Crystal record: AsGa2AlP4 (P-4m2)

AsGa2AlP4 was derived from InGa2AlP4 (P-4m2; itself made from GaAlP2 by substitution) by replacing In by As.

How was it computed?
VASP relaxed the cell in PBEsol, with PBE PAW potentials (Al, P, Ga_d, As), a 450 eV cutoff, Gaussian smearing of 0.1 eV. A copy was also relaxed with the machine-learned potential MACE-MPA-0.

Computing times, on virtual CPUs of a shared Intel Xeon (Granite Rapids) server
Method | k-points | One run
PBEsol (VASP) | 10×10×4 | not given
HSE06 (our DFT code) | 6×6×2 | 4.9 min on 1 CPU
MACE-MPA-0 | n/a | under 1 s on 1 CPU
One run is the wall time to compute the 8-atom cell from scratch, at fixed geometry with those k-points, plus any analysis of its bands, orbitals and charges, which differs between methods.

A machine-learned potential finds that this structure, once disturbed, distorts and gains at least 71 meV per atom. The density of states is a broadened average over interpolated bands, and can be 20% or more from the value at the Fermi level itself. The formation energy's elemental references include orthorhombic P.

What does the calculation predict?
Property | PBEsol | MACE-MPA-0
Formation energy (eV/atom) | −0.149 | −0.222
Volume per atom (Å³) | 21.25 | 21.77
Density of states at E_F (states/eV per atom) | 0.17 | n/a

It has no band gap in PBEsol. Local-orbital BLYP in the program SIESTA disagrees on the volume per atom, giving 23.74 Å³. PBEsol+D3(BJ) in the program GPAW has no result, as it relaxes the crystal to another structure. The tight-binding model GFN1-xTB has no result, as it relaxes the crystal to another structure.

What is known of its stability?
At 0 K, MACE-MPA-0 finds it unstable, with imaginary vibration at the zone centre (down to 38i cm⁻¹).

Where are the atoms?
data_AsGa2AlP4
_symmetry_space_group_name_H-M 'P-4m2'
_symmetry_Int_Tables_number 115
_cell_length_a 3.898
_cell_length_b 3.898
_cell_length_c 11.19
_cell_angle_alpha 90
_cell_angle_beta 90
_cell_angle_gamma 90
loop_
_atom_site_label
_atom_site_fract_x
_atom_site_fract_y
_atom_site_fract_z
Al1 0.5 0.5 0.5
P1 0.5 0 0.1397
P2 0 0.5 0.3793
Ga1 0 0 0.2589
As1 0.5 0.5 0